Nb4ZrC2N3 (P-6m2)

Nb4ZrC2N3 was modelled from Nb4VC2N3 (P-6m2; itself made from NbN by substitution) by replacing V by Zr.

PBEsol: plane-wave DFT (VASP), gave the structure
PET-OMat-S: machine-learned potential, relaxed for itself

Computing times, on virtual CPUs of a shared server
Method | k-points | One run
PBEsol (VASP) | 13×13×2 | 3.8 min on 1 CPU
PET-OMat-S | n/a | under 1 s on 1 CPU
One run is the wall time to compute the 10-atom cell from scratch, at fixed geometry with those k-points, plus any analysis of its bands, orbitals and charges, which differs between methods.

The density of states is a broadened average over interpolated bands, and can be 20% or more from the value at the Fermi level itself. The formation energy's elemental references include diamond-cubic C.

The crystal is hexagonal (P-6m2). Its primitive cell in POSCAR format:
Nb4ZrC2N3
1.0
1.5012 2.6001 0
1.5012 -2.6001 0
0 0 -14.3474
C N Zr Nb
2 3 1 4
Direct
0.3333 0.6667 0.3896
0.3333 0.6667 0.6104
0.3333 0.6667 0
0.3333 0.6667 0.1936
0.3333 0.6667 0.8064
0.6667 0.3333 0.5
0.6667 0.3333 0.0988
0.6667 0.3333 0.2976
0.6667 0.3333 0.7024
0.6667 0.3333 0.9012

At 0 K, PET-OMat-S finds no imaginary vibration in a supercell of 40 atoms.

Property | PBEsol | PET-OMat-S
Formation energy (eV/atom) | −0.891 | −0.748
Volume per atom (Å³) | 11.20 | 11.69
Bulk modulus (GPa) | n/a | 266
Density of states at E_F (states/eV per atom) | 0.54 | n/a

It has no band gap in PBEsol, and the states at the Fermi level are mainly Nb d and Zr d.